Relaxed structures: SnSe

Shear strain was applied to SnSe between [010] and [100]. The strain is the decrease of the right angle between them, in hundredths of a radian. Only the atoms relaxed in the strained cells.

SnSe (Pnma), relaxed in optB88-vdW (SIESTA):
{"group": "Pnma", "cell": {"a": 11.928, "b": 4.287, "c": 4.47}, "sites": [["Se", "4c", 0.1433, 0.75, 0.5356], ["Sn", "4c", 0.1213, 0.25, 0.1095]]}

SnSe (Pnma), +2.25% shear strain between [010] and [100], relaxed in rVV10 (our DFT code):
{"group": "P2_1/c", "cell": {"a": 4.256, "b": 4.554, "c": 11.917, "beta": 91.29}, "sites": [["Se", "4e", 0.2445, 0.0296, 0.6439], ["Sn", "4e", 0.2564, 0.1168, 0.8777]]}

SnSe (Pnma), +2.25% shear strain between [010] and [100], relaxed in optB88-vdW (SIESTA):
{"group": "P2_1/c", "cell": {"a": 4.285, "b": 4.472, "c": 11.933, "beta": 91.29}, "sites": [["Se", "4e", 0.2439, 0.0378, 0.643], ["Sn", "4e", 0.2567, 0.1116, 0.8783]]}

SnSe (Pnma), +4.5% shear strain between [010] and [100], relaxed in r2SCAN+rVV10 (our DFT code):
{"group": "P2_1/c", "cell": {"a": 4.127, "b": 4.571, "c": 11.58, "beta": 92.58}, "sites": [["Se", "4e", 0.2428, 0.0137, 0.6464], ["Sn", "4e", 0.2603, 0.1144, 0.8808]]}

SnSe (Pnma), +4.5% shear strain between [010] and [100], relaxed in rVV10 (our DFT code):
{"group": "P2_1/c", "cell": {"a": 4.257, "b": 4.554, "c": 11.919, "beta": 92.58}, "sites": [["Se", "4e", 0.2393, 0.0317, 0.6436], ["Sn", "4e", 0.2629, 0.1184, 0.8774]]}

SnSe (Pnma), +4.5% shear strain between [010] and [100], relaxed in optB88-vdW (SIESTA):
{"group": "P2_1/c", "cell": {"a": 4.286, "b": 4.472, "c": 11.936, "beta": 92.58}, "sites": [["Se", "4e", 0.2375, 0.0424, 0.6425], ["Sn", "4e", 0.2633, 0.1152, 0.878]]}

SnSe (Pnma), +6.75% shear strain between [010] and [100], relaxed in r2SCAN+rVV10 (our DFT code):
{"group": "P2_1/c", "cell": {"a": 4.128, "b": 4.571, "c": 11.583, "beta": 93.87}, "sites": [["Se", "4e", 0.2392, 0.0159, 0.6459], ["Sn", "4e", 0.2652, 0.116, 0.8803]]}

SnSe (Pnma), +6.75% shear strain between [010] and [100], relaxed in rVV10 (our DFT code):
{"group": "P2_1/c", "cell": {"a": 4.258, "b": 4.554, "c": 11.923, "beta": 93.87}, "sites": [["Se", "4e", 0.234, 0.0351, 0.6431], ["Sn", "4e", 0.269, 0.1212, 0.877]]}

SnSe (Pnma), +6.75% shear strain between [010] and [100], relaxed in optB88-vdW (SIESTA):
{"group": "P2_1/c", "cell": {"a": 4.287, "b": 4.472, "c": 11.939, "beta": 93.87}, "sites": [["Se", "4e", 0.2328, 0.0451, 0.6421], ["Sn", "4e", 0.2685, 0.1174, 0.8778]]}
